Monoclinic Ga2Al2PSb3 from first principles

The starting structure is that of GaSb (F-43m), with 1/4 of the Sb replaced by P and 1/2 of the Ga replaced by Al in one ordered arrangement.

How was it computed?
The geometry is from HSE06 (VASP, 450 eV cutoff) under symmetry constraints. Values from r2SCAN (VASP) and the machine-learned potential PET-MAD-S 1.6 follow a separate relaxation.

Computing times, on virtual CPUs of a shared Intel Xeon server
Method | k-points | One run
HSE06 (VASP) | 4×4×2 | 7 min on 16 CPUs
r2SCAN (VASP) | 6×6×4 | 4.2 min on 2 CPUs
PET-MAD-S 1.6 | n/a | under 1 s on 1 CPU
One run is the wall time to compute the 8-atom cell from scratch, at fixed geometry with those k-points, plus any analysis of its bands, orbitals and charges, which differs between methods. Semilocal runs correct the energies, forces and stresses of HSE06 (VASP) for a coarse k-mesh, and a single run's time leaves them out.

Spin-orbit coupling is left out of the properties listed below, though the crystal holds Sb. The formation energy's elemental references include orthorhombic P. The HSE06 k-mesh is coarse, which can put its gap about 0.05 eV off.

What does the calculation predict?
Method | Band gap (eV) | Formation energy (eV/atom) | Volume per atom (Å³) | Bulk modulus (GPa)
HSE06 | 1.08 | −0.306 | 26.74 | n/a
r2SCAN | 0.78 | −0.290 | 26.74 | n/a
PET-MAD-S 1.6 | n/a | −0.293 | 26.73 | 56

In HSE06 the gap is direct; the valence edge is mainly Sb p. PBEsol in the program VASP disagrees on the band gap, giving 0.39 eV.

What is known of its stability?
At 0 K, PBEsol in the program VASP finds no imaginary vibration at the zone centre.

Where are the atoms?
data_Ga2Al2PSb3
_symmetry_space_group_name_H-M 'Cm'
_symmetry_Int_Tables_number 8
_cell_length_a 14.021
_cell_length_b 4.225
_cell_length_c 7.336
_cell_angle_alpha 90
_cell_angle_beta 100.06
_cell_angle_gamma 90
loop_
_atom_site_label
_atom_site_fract_x
_atom_site_fract_y
_atom_site_fract_z
Al1 0.9958 0 0.999
Al2 0.242 0 0.7254
P1 0.6883 0 0.5643
Ga1 0.5153 0 0.5027
Ga2 0.7467 0 0.2728
Sb1 0.9395 0 0.3212
Sb2 0.4346 0 0.8009
Sb3 0.1877 0 0.0637